Relaxed structures: AsSeCl

One point defect at a time was put into AsSeCl: Se vacancy; Cl-on-Se antisite; As-on-Se antisite. The perfect cell has 36 atoms. Its lattice was held, and the atoms relaxed.

A neutral Se vacancy in AsSeCl (C2/m), 36-atom cell, relaxed in rVV10:
35
Lattice="4.7439 -5.6804 6.4966 -4.7439 -5.6804 -6.4966 7.7552 -5.6804 -6.3027" pbc="T T T"
Cl 3.933 -9.47 -10.506
Cl 0.643 -9.426 -8.69
As -1.198 -7.507 -7.998
As 5.031 -13.418 -7.903
As 4.871 -9.733 -7.536
Se 3.253 -7.701 -7.112
Se 5.936 -13.145 -5.57
Se -0.267 -7.578 -5.605
Se 6.006 -5.688 -5.489
Se 6.083 -9.478 -5.383
As 4.267 -11.163 -5.288
As -1.967 -5.639 -4.962
As 4.321 -7.503 -4.741
Cl 2.442 -5.699 -4.16
Cl 8.624 -7.651 -4.106
Cl 8.619 -11.445 -4.003
Cl 2.372 -9.38 -4.035
Cl -0.872 -5.707 -2.332
Cl -1.027 -9.238 -2.222
Cl 5.463 -7.506 -2.203
Cl 5.342 -11.466 -2.12
As 3.471 -9.458 -1.429
As 3.492 -5.673 -1.416
As 9.668 -11.565 -1.301
Se 1.777 -11.306 -0.87
Se 1.747 -3.815 -0.881
Se 1.79 -7.575 -0.826
Se 7.995 -9.473 -0.743
Se 4.519 -5.685 0.912
Se 4.501 -9.487 0.962
As 2.747 -3.768 1.413
As 8.979 -9.386 1.607
As 2.787 -7.576 1.57
Cl 7.165 -7.63 2.343
Cl 3.836 -7.448 4.181

A neutral Cl-on-Se antisite in AsSeCl (C2/m), 36-atom cell, relaxed in rVV10:
36
Lattice="4.7439 -5.6804 6.4966 -4.7439 -5.6804 -6.4966 7.7552 -5.6804 -6.3027" pbc="T T T"
Cl 3.924 -9.423 -10.51
Cl 0.619 -9.465 -8.745
As 5.039 -13.328 -7.874
As 5.039 -9.394 -7.874
As -1.384 -7.575 -7.934
Cl 3.293 -11.361 -7.242
Se 3.238 -7.59 -7.232
Se -0.243 -7.547 -5.603
Se 5.994 -13.261 -5.476
Se 5.994 -9.46 -5.476
Se 5.945 -5.68 -5.46
As -1.932 -5.68 -4.95
As 4.268 -7.583 -4.827
As 4.413 -11.361 -4.737
Cl 8.663 -11.361 -4.076
Cl 2.381 -5.68 -4.08
Cl 2.328 -9.454 -4.028
Cl 8.668 -7.619 -4.013
Cl 5.446 -11.361 -2.559
Cl -0.868 -5.68 -2.27
Cl -0.957 -9.268 -2.162
Cl 5.363 -7.576 -2.249
Cl -0.957 -2.093 -2.162
As 3.545 -5.68 -1.457
As 3.36 -9.467 -1.438
As 9.572 -11.361 -1.286
Se 1.703 -11.361 -0.797
Se 1.785 -7.549 -0.812
Se 1.785 -3.812 -0.812
Se 7.982 -9.452 -0.736
Se 4.501 -9.494 0.894
Se 4.571 -5.68 0.898
As 2.843 -7.562 1.501
As 2.843 -3.799 1.501
As 9.012 -9.458 1.669
Cl 7.072 -7.588 2.469

A neutral As-on-Se antisite in AsSeCl (C2/m), 36-atom cell, relaxed in rVV10:
36
Lattice="4.7439 -5.6804 6.4966 -4.7439 -5.6804 -6.4966 7.7552 -5.6804 -6.3027" pbc="T T T"
Cl 3.909 -9.464 -10.484
Cl 0.611 -9.459 -8.717
As -1.295 -7.555 -7.923
As 4.826 -13.202 -7.802
As 4.826 -9.52 -7.802
As 3.128 -11.361 -7.195
Se 3.25 -7.576 -7.213
Se -0.234 -7.588 -5.557
Se 6.033 -13.254 -5.518
Se 6.033 -9.468 -5.518
Se 6.049 -5.68 -5.502
As 4.328 -11.361 -4.935
As 4.351 -7.573 -4.87
As -1.909 -5.68 -4.911
Cl 2.448 -9.486 -4.105
Cl 2.429 -5.68 -4.133
Cl 8.631 -11.361 -3.967
Cl 8.653 -7.577 -3.987
Cl -0.869 -9.551 -2.381
Cl -0.88 -5.68 -2.356
Cl 5.355 -7.583 -2.22
Cl 5.344 -11.361 -2.033
As 9.746 -11.361 -1.382
As 3.449 -9.486 -1.426
As 3.394 -5.68 -1.439
Se 1.748 -11.361 -0.801
Se 1.725 -7.576 -0.82
Se 1.725 -3.785 -0.82
Se 7.993 -9.466 -0.717
Se 4.51 -9.453 0.94
Se 4.501 -5.68 0.901
As 9.095 -9.468 1.627
As 2.811 -7.574 1.556
As 2.811 -3.787 1.556
Cl 7.192 -7.555 2.392
Cl 3.875 -7.49 4.116
